Relaxed structures: NbWMo2

In NbWMo2, every W atom was replaced by Ti or Ta. Each began in the structure of NbWMo2, and the atoms and the lattice relaxed within its symmetry.

NbWMo2 (Cmmm), relaxed in LDA (GPAW):
{"group": "Cmmm", "cell": {"a": 3.138, "b": 4.453, "c": 8.898}, "sites": [["Mo", "4k", 0, 0, 0.2554], ["Nb", "2b", 0, 0.5, 0], ["W", "2c", 0, 0.5, 0.5]]}

NbWMo2 (Cmmm), relaxed in AM05 (SIESTA):
{"group": "Cmmm", "cell": {"a": 3.164, "b": 4.491, "c": 8.966}, "sites": [["Mo", "4k", 0, 0, 0.2555], ["Nb", "2b", 0, 0.5, 0], ["W", "2c", 0, 0.5, 0.5]]}

NbTiMo2 (Cmmm), relaxed in LDA (GPAW):
{"group": "Cmmm", "cell": {"a": 3.154, "b": 4.503, "c": 8.694}, "sites": [["Mo", "4k", 0, 0, 0.2552], ["Nb", "2b", 0, 0.5, 0], ["Ti", "2c", 0, 0.5, 0.5]]}

NbTiMo2 (Cmmm), relaxed in AM05 (SIESTA):
{"group": "Cmmm", "cell": {"a": 3.187, "b": 4.538, "c": 8.801}, "sites": [["Mo", "4k", 0, 0, 0.2547], ["Nb", "2b", 0, 0.5, 0], ["Ti", "2c", 0, 0.5, 0.5]]}

NbTaMo2 (Cmmm), relaxed in LDA (GPAW):
{"group": "Cmmm", "cell": {"a": 3.171, "b": 4.538, "c": 8.855}, "sites": [["Mo", "4k", 0, 0, 0.2501], ["Nb", "2b", 0, 0.5, 0], ["Ta", "2c", 0, 0.5, 0.5]]}

NbTaMo2 (Cmmm), relaxed in AM05 (SIESTA):
{"group": "Cmmm", "cell": {"a": 3.197, "b": 4.579, "c": 8.925}, "sites": [["Mo", "4k", 0, 0, 0.2504], ["Nb", "2b", 0, 0.5, 0], ["Ta", "2c", 0, 0.5, 0.5]]}

NbTiMo2 (Cmmm), held on the lattice of NbWMo2, relaxed in PBEsol (VASP):
{"group": "Cmmm", "cell": {"a": 3.163, "b": 4.489, "c": 8.964}, "sites": [["Mo", "4k", 0, 0, 0.2551], ["Nb", "2b", 0, 0.5, 0], ["Ti", "2c", 0, 0.5, 0.5]]}

NbTiMo2 (Cmmm), held on the lattice of NbWMo2, relaxed in LDA (GPAW):
{"group": "Cmmm", "cell": {"a": 3.138, "b": 4.453, "c": 8.899}, "sites": [["Mo", "4k", 0, 0, 0.2553], ["Nb", "2b", 0, 0.5, 0], ["Ti", "2c", 0, 0.5, 0.5]]}

NbTiMo2 (Cmmm), held on the lattice of NbWMo2, relaxed in AM05 (SIESTA):
{"group": "Cmmm", "cell": {"a": 3.164, "b": 4.491, "c": 8.966}, "sites": [["Mo", "4k", 0, 0, 0.2548], ["Nb", "2b", 0, 0.5, 0], ["Ti", "2c", 0, 0.5, 0.5]]}
